Crystal record: CaPbHgO2Cl2 (Cm)

This crystal was derived from BaPbHgO2Br2 (Cm) by replacing Br by Cl, then replacing Ba by Ca.

Our DFT code relaxed the cell in HSE06, with our DFT code's soft PAW datasets, plane waves to 420 eV, Gaussian smearing of 0.02 eV, and energies, forces and stresses corrected to twice the k-points along each axis by r2SCAN's change. A copy was also relaxed with r2SCAN (our DFT code) and the machine-learned potential MACE-MPA-0.

Computing times, on virtual CPUs of a shared AMD EPYC server
Method | k-points | One run
HSE06 (our DFT code) | 6×6×3 | 69 s on 2 CPUs
r2SCAN (our DFT code) | 7×7×4 | 80 s on 1 CPU
rSCAN (VASP) | 7×7×4 | not given
HLE17 (VASP) | 7×7×4 | not given
DD-RSH-CAM (VASP) | 4×4×2 | not given
MACE-MPA-0 | n/a | under 1 s on 1 CPU
One run is the wall time to compute the 7-atom cell from scratch, at fixed geometry with those k-points, plus any analysis of its bands, orbitals and charges, which differs between methods. One run of DD-RSH-CAM (VASP) leaves out the run for its permittivity. Semilocal runs correct the energies, forces and stresses of HSE06 (our DFT code) for a coarse k-mesh, and a single run's time leaves them out.

Spin-orbit coupling is left out of the properties listed below, though the crystal holds Hg and Pb.

The crystal is monoclinic (Cm). Its primitive cell in JSON:
{"lattice_angstrom": [[6.0312, -1.8754, 0.0937], [6.0312, 1.8754, 0.0937], [-4.1908, 0.0, 6.471]], "species": ["O", "O", "Cl", "Cl", "Ca", "Hg", "Pb"], "fractional": [[0.3802, 0.3802, 0.815], [0.009, 0.009, 0.679], [0.5642, 0.5642, 0.3312], [0.7195, 0.7195, 0.0777], [0.009, 0.009, 0.992], [0.1952, 0.1952, 0.7458], [0.3826, 0.3826, 0.5101]]}

Ca has 4 Cl at 2.94 to 2.99 and 3 O at 2.35 to 2.41 Å; Pb has 3 O at 2.33 to 2.37 Å.

Property | HSE06 | r2SCAN | MACE-MPA-0
Band gap (eV) | 3.93 | 3.19 | n/a
Formation energy (eV/atom) | −1.569 | −1.734 | −1.642
Volume per atom (Å³) | 21.12 | 20.86 | 21.77
Bulk modulus (GPa) | 44 | 48 | 39
Harmonic-mean electron mass (m_e) | n/a | 0.714 | n/a
Shear modulus (GPa) | 17 | 18 | 14

In HSE06 the gap is nearly direct.

At 0 K, PBEsol in our DFT code finds no imaginary vibration at the zone centre.